Orthorhombic Sc3Mn2OsSi3 from first principles

The starting structure is that of HfOsSi (Ima2), with the Os on one of its sites replaced by Mn, and Hf replaced by Sc.

VASP relaxed the atoms and the lattice in PBE, with PBE PAW potentials (Si, Sc_sv, Mn_pv, Os), a 520 eV cutoff, Gaussian smearing of 0.1 eV and 5×5×5 k-points along the computed cell's own vectors. The spins are collinear and spin–orbit coupling is left out, so no moment has an orbital part. An atom's moment is the part within a sphere round it, so the atoms' moments needn't add up to the cell's. In a test, such moments on V to Ni lay typically 0.2 to 0.4 μB from measured ordered moments. In a test, a search of spin orders like the one below ended with antiparallel spins for three in four known antiferromagnets, and with parallel ones for seven in eight ferromagnets.

Computing times, on virtual CPUs of a shared server
Method | k-points | Work | Runs | Total CPU time
PBE (VASP) | 5×5×5 | 1 cell of 18 atoms, relaxed | 9 | 5.3 h
A total includes any relaxation, mostly from another method's geometry, and further runs for band edges, spin states, other properties or references, whose cells and meshes can differ.

The PBE formation energy is against the pure elements, each relaxed by the same method, and has no fitted corrections. In a test on known compounds, such values lay typically 0.05 eV per atom from measured enthalpies, and over 0.18 in one case of ten. It doesn't show whether the crystal is stable against other compounds.

The crystal is orthorhombic (Amm2). Its 18-atom cell in JSON:
{"lattice_angstrom": [[-3.7753, 5.6828, 3.3133], [3.7753, -5.6828, 3.3133], [3.7753, 5.6828, -3.3133]], "species": ["Si", "Si", "Si", "Si", "Si", "Si", "Sc", "Sc", "Sc", "Sc", "Sc", "Sc", "Mn", "Mn", "Mn", "Mn", "Os", "Os"], "fractional": [[0.3292, 0.4954, 0.8338], [0.6616, 0.4954, 0.1662], [0.3292, 0.9954, 0.3338], [0.6616, 0.9954, 0.6662], [0.0, 0.25, 0.25], [0.0, 0.75, 0.75], [0.5811, 0.0366, 0.0445], [0.9922, 0.5366, 0.9555], [0.9922, 0.0366, 0.4555], [0.5811, 0.5366, 0.5445], [0.4127, 0.6627, 0.25], [0.4127, 0.1627, 0.75], [0.2372, 0.6184, 0.6187], [0.9997, 0.6184, 0.3813], [0.2372, 0.1184, 0.1187], [0.9997, 0.1184, 0.8813], [0.7586, 0.7586, 0.0], [0.7586, 0.2586, 0.5]]}

Spin moments in μB, in the same order of atoms:
PBE: −0.03 −0.03 −0.03 −0.03 −0.06 −0.06 −0.07 −0.07 −0.07 −0.07 −0.11 −0.11 2.45 2.45 2.45 2.45 −0.03 −0.03

Net spin moment of the 18-atom cell: PBE gives 9.04 μB
Formation energy: PBE gives −0.661 eV/atom
Volume: PBE gives 15.80 Å³ per atom

In PBE the state given has parallel spins, and no gap or one of under 0.1 eV. Its spins started with sizes of 4 μB on Mn. The crystal was first relaxed from a start with parallel spins, and two other patterns of signs were then tried at that geometry. The first state is the one given. The nearest other had antiparallel spins that cancel, and lay 60 meV per atom of Mn above it. An order that wasn't tried may lie lower. The relaxation kept the symmetry of the atoms and their starting spins. Any distortions of under 0.02 Å were then averaged out. The crystal started in the space group Ima2 and ended in Amm2.